Tetragonal MnPt2Sb from first principles

This crystal was built from MnRh2Sb (I4/mmm) by replacing Rh by Pt.

Method
We optimised the atoms and lattice with plane-wave PBEsol in VASP, keeping the symmetry. We then ran the hybrid HSE06 (VASP) on the result.

Computing times, on virtual CPUs of a shared AMD EPYC server
Method | k-points | One run
PBEsol (VASP) | 11×11×11 | not given
OFR2 (VASP) | 11×11×11 | not given
HSE06 (VASP) | 10×10×10 | not given
PBEsol+DMFT (w2dynamics) | 14×14×14 | 4.7 min on 8 CPUs
One run is the wall time to compute the 4-atom cell from scratch, at fixed geometry with those k-points, plus any analysis of its bands, orbitals and charges, which differs between methods. HSE06 (VASP) takes its exact exchange from every second k-point along each axis. DMFT's k-points and times are for primitive cells, which can have fewer atoms, and one run covers its bands and all the iterations of its loop.

A machine-learned potential finds that this structure, once disturbed, distorts and gains at least 31 meV per atom. The formation energy's elemental references include antiferromagnetic fcc Mn. The anisotropy is the energy with the spins across an axis, as a mean over such directions, less that with them along it. Here that axis is the crystal's main axis of symmetry. It is the spin-orbit part alone, with no dipolar or shape energy, for a perfectly ordered crystal at 0 K, from the magnetic force theorem on a finer k-mesh than the one listed (in the first method, 22×22×22). In tests on 17 metals, PBEsol gave the measured sign for 16, but came within a factor of two for only 10. HSE06 tends to make a metal's bands too wide and its moments too large, so a GGA is often nearer to measurement. Bulk MnPt2Sb was computed with parallel spins. At its relaxed geometry under PBEsol, the lower of two antiparallel starts ends about 40 meV per magnetic atom higher, and no other order was tried.

Structure
data_MnPt2Sb
_symmetry_space_group_name_H-M 'I4/mmm'
_symmetry_Int_Tables_number 139
_cell_length_a 3.989
_cell_length_b 3.989
_cell_length_c 8.096
_cell_angle_alpha 90
_cell_angle_beta 90
_cell_angle_gamma 90
loop_
_atom_site_label
_atom_site_fract_x
_atom_site_fract_y
_atom_site_fract_z
Mn1 0 0 0
Pt1 0 0.5 0.25
Sb1 0 0 0.5

Stability
At 0 K, PBEsol finds no imaginary vibration at the zone centre, though the machine-learned potential SevenNet-0 finds it unstable against strain.

Properties
Property | PBEsol | HSE06
Formation energy (eV/atom) | −0.201 | n/a
Spin moment per atom (μB) | 0.98 | 1.00
Volume per atom (Å³) | 16.10 | n/a
Magnetocrystalline anisotropy (positive for an easy axis), in meV/atom | −0.312 | n/a

It has no band gap in PBEsol, and the states at the Fermi level are mainly Pt d and Mn d. It has none in HSE06 either. Local-orbital optB88-vdW in the program SIESTA disagrees on the volume per atom, giving 17.26 Å³. LDA in the program GPAW disagrees on the formation energy, giving −0.081 eV/atom. r2SCAN in our DFT code has no result, as it relaxes the crystal to another structure. The hybrid HSE06 in our DFT code has no result, as it relaxes the crystal to another structure. Dynamical mean-field theory (PBEsol+DMFT in w2dynamics; U = 6 eV and J = 0.76 eV on Mn d; a static U of 2 eV on Sb p) describes the paramagnet at 600 K. Such results depend on U and J, and some true Mott insulators stay metals. The paramagnet is a bad metal, in which d electrons of Mn scatter too strongly to form quasiparticles, so it has no mass enhancement. It has unscreened d moments of up to 3.7 μB.